Relaxed structures: TiPt2Cu

Films of TiPt2Cu with (100) faces were cut to different thicknesses. Each has the bulk's composition, and bare surfaces. Indices refer to the conventional cell of the ordered crystal (I4/mmm). On the tetragonal axes of the simpler crystal in which Ti and Cu aren't told apart, (100) is of the type {110}. The in-plane lattice was held at the bulk's, and all atoms relaxed.

The (100) surface of TiPt2Cu (I4/mmm), 3.9 Å film, relaxed in r2SCAN (VASP):
8
Lattice="3.9258 0 0 0 7.4069 0 0 0 14.9459" pbc="T T F"
Cu 1.963 0 6.355
Pt 0 2.045 6.51
Pt 0 5.362 6.51
Ti 1.963 3.703 6.714
Ti 0 0 8.232
Pt 1.963 1.658 8.436
Pt 1.963 5.748 8.436
Cu 0 3.703 8.591

The (100) surface of TiPt2Cu (I4/mmm), 3.9 Å film, relaxed in PBEsol (VASP):
8
Lattice="3.8897 0 0 0 7.3996 0 0 0 14.9459" pbc="T T F"
Cu 1.945 0 6.379
Pt 0 2.026 6.521
Pt 0 5.374 6.521
Ti 1.945 3.7 6.72
Ti 0 0 8.226
Pt 1.945 1.674 8.425
Pt 1.945 5.725 8.425
Cu 0 3.7 8.567

The (100) surface of TiPt2Cu (I4/mmm), 5.8 Å film, relaxed in r2SCAN (VASP):
12
Lattice="3.9258 0 0 0 7.4069 0 0 0 16.8919" pbc="T T F"
Cu 1.963 0 6.433
Pt 0 1.95 6.514
Ti 1.963 3.703 6.507
Pt 0 5.457 6.514
Ti 0 0 8.446
Pt 1.963 1.812 8.446
Cu 0 3.703 8.446
Pt 1.963 5.595 8.446
Pt 0 1.95 10.378
Ti 1.963 3.703 10.385
Pt 0 5.457 10.378
Cu 1.963 0 10.459

The (100) surface of TiPt2Cu (I4/mmm), 5.8 Å film, relaxed in PBEsol (VASP):
12
Lattice="3.8897 0 0 0 7.3996 0 0 0 16.8919" pbc="T T F"
Cu 1.945 0 6.462
Pt 0 1.916 6.544
Ti 1.945 3.7 6.533
Pt 0 5.484 6.544
Ti 0 0 8.446
Pt 1.945 1.843 8.446
Cu 0 3.7 8.446
Pt 1.945 5.556 8.446
Pt 0 1.916 10.348
Pt 0 5.484 10.348
Cu 1.945 0 10.43
Ti 1.945 3.7 10.359

The (100) surface of TiPt2Cu (I4/mmm), 7.8 Å film, relaxed in r2SCAN (VASP):
16
Lattice="3.9258 0 0 0 7.4069 0 0 0 18.8378" pbc="T T F"
Cu 1.963 0 6.396
Pt 0 1.94 6.512
Ti 1.963 3.703 6.536
Pt 0 5.467 6.512
Ti 0 0 8.349
Pt 1.963 1.842 8.441
Pt 1.963 5.565 8.441
Cu 0 3.703 8.469
Cu 1.963 0 10.368
Pt 0 1.861 10.397
Pt 0 5.546 10.397
Ti 1.963 3.703 10.489
Ti 0 0 12.301
Pt 1.963 1.764 12.325
Pt 1.963 5.643 12.325
Cu 0 3.703 12.442

The (100) surface of TiPt2Cu (I4/mmm), 7.8 Å film, relaxed in PBEsol (VASP):
16
Lattice="3.8897 0 0 0 7.3996 0 0 0 18.8378" pbc="T T F"
Cu 1.945 0 6.434
Pt 0 1.92 6.546
Pt 0 5.48 6.546
Ti 1.945 3.7 6.564
Ti 0 0 8.365
Pt 1.945 1.851 8.451
Cu 0 3.7 8.474
Pt 1.945 5.549 8.451
Cu 1.945 0 10.364
Pt 0 1.849 10.387
Pt 0 5.551 10.387
Ti 1.945 3.7 10.473
Ti 0 0 12.274
Pt 1.945 1.78 12.292
Pt 1.945 5.62 12.292
Cu 0 3.7 12.404
